Relaxed structures: GeBi2Sb2Te7

In GeBi2Sb2Te7, every Bi atom was replaced by Sc, Ga or Y. Each began in the structure of GeBi2Sb2Te7, and the atoms and the lattice relaxed within its symmetry.

GeBi2Sb2Te7 (P3m1), relaxed in rev-vdW-DF2 (VASP):
{"group": "P3m1", "cell": {"a": 4.346, "c": 23.845}, "sites": [["Bi", "1b", "1/3", "2/3", 0.6558], ["Bi", "1c", "2/3", "1/3", 0.085], ["Ge", "1a", 0, 0, 0.4976], ["Sb", "1b", "1/3", "2/3", 0.9153], ["Sb", "1c", "2/3", "1/3", 0.3445], ["Te", "1a", 0, 0, 0.2733], ["Te", "1a", 0, 0, 0.7304], ["Te", "1a", 0, 0, 0.998], ["Te", "1b", "1/3", "2/3", 0.1598], ["Te", "1b", "1/3", "2/3", 0.4281], ["Te", "1c", "2/3", "1/3", 0.568], ["Te", "1c", "2/3", "1/3", 0.8441]]}

GeY2Sb2Te7 (P3m1), held on the lattice of GeBi2Sb2Te7, relaxed in rev-vdW-DF2 (VASP):
{"group": "P3m1", "cell": {"a": 4.347, "c": 23.83}, "sites": [["Ge", "1a", 0, 0, 0.4962], ["Sb", "1b", "1/3", "2/3", 0.9142], ["Sb", "1c", "2/3", "1/3", 0.3429], ["Te", "1a", 0, 0, 0.0041], ["Te", "1a", 0, 0, 0.2735], ["Te", "1a", 0, 0, 0.7251], ["Te", "1b", "1/3", "2/3", 0.1538], ["Te", "1b", "1/3", "2/3", 0.431], ["Te", "1c", "2/3", "1/3", 0.5746], ["Te", "1c", "2/3", "1/3", 0.8452], ["Y", "1b", "1/3", "2/3", 0.6554], ["Y", "1c", "2/3", "1/3", 0.084]]}
